Relaxed structures: TaNbW2Se8

One point defect at a time was put into TaNbW2Se8: Se vacancy (site 1 of 4); Se vacancy (site 4 of 4); Nb-on-W antisite (site 2 of 2). The perfect cell has 24 atoms. Its lattice was held, and the atoms relaxed.

A neutral Se vacancy (site 1 of 4) in TaNbW2Se8 (Pmm2), 24-atom cell, relaxed in rev-vdW-DF2 (VASP):
23
Lattice="-6.7461 0 0 3.373 0 5.8488 0 12.9528 0" pbc="T T T"
Se -3.373 11.296 0
Se 0 11.296 0
Ta -6.55 6.412 0.117
Ta -3.569 6.412 0.117
W -3.374 0.005 1.949
W 0.001 0.005 1.949
Se -3.342 8.206 1.929
Se -0.031 8.206 1.929
Se -3.378 4.674 1.966
Se 0.005 4.674 1.966
Nb -5.06 6.464 2.731
Se -1.687 1.66 2.924
Se 1.687 1.663 2.93
Nb -1.687 6.435 2.914
Se -1.687 11.299 2.925
Se 1.687 11.295 2.926
Se -1.687 8.191 4.844
W -1.687 0.006 4.874
W 1.687 0.002 4.874
Se -1.687 4.657 4.866
Se 1.687 5.13 4.886
Se 0.005 1.665 5.847
Se 3.368 1.665 5.847

A neutral Se vacancy (site 4 of 4) in TaNbW2Se8 (Pmm2), 24-atom cell, relaxed in rev-vdW-DF2 (VASP):
23
Lattice="-6.7461 0 0 3.373 0 5.8488 0 12.9528 0" pbc="T T T"
Se -3.34 1.633 0.016
Se -0.033 1.633 0.016
Ta -3.376 6.48 0.024
Ta 0.003 6.48 0.024
Se -3.373 8.203 1.95
Se 0 8.203 1.95
Se -3.373 4.763 1.95
Se 0 4.763 1.95
W -3.444 12.948 1.987
W 0.071 12.948 1.987
Se -1.687 1.632 2.883
Se -5.06 1.701 2.922
Nb -5.06 6.481 2.907
Nb -1.687 6.479 2.91
Se -1.687 11.302 2.931
W 1.687 12.948 4.79
W -1.687 0.002 4.871
Se -1.687 4.781 4.878
Se 1.687 4.787 4.877
Se -1.687 8.183 4.877
Se 1.687 8.178 4.879
Se -3.365 11.301 5.841
Se -0.008 11.301 5.841

A neutral Nb-on-W antisite (site 2 of 2) in TaNbW2Se8 (Pmm2), 24-atom cell, relaxed in rev-vdW-DF2 (VASP):
{"group": "Amm2", "cell": {"a": 12.953, "b": 6.746, "c": 11.698}, "sites": [["Nb", "2a", 0, 0, 0.1665], ["Nb", "4e", 0.5, 0.25, 0.7488], ["Se", "4c", 0.127, 0, 0.5], ["Se", "4c", 0.1295, 0, 0.9978], ["Se", "4c", 0.3673, 0, 0.6665], ["Se", "4c", 0.3674, 0, 0.1665], ["Se", "8f", 0.1295, 0.2469, 0.7511], ["Se", "8f", 0.3686, 0.25, 0.9168], ["Ta", "2b", 0.5, 0, 0.0015], ["Ta", "2b", 0.5, 0, 0.5015], ["W", "2a", 0, 0, 0.6679], ["W", "4d", 0, 0.2479, 0.916]]}
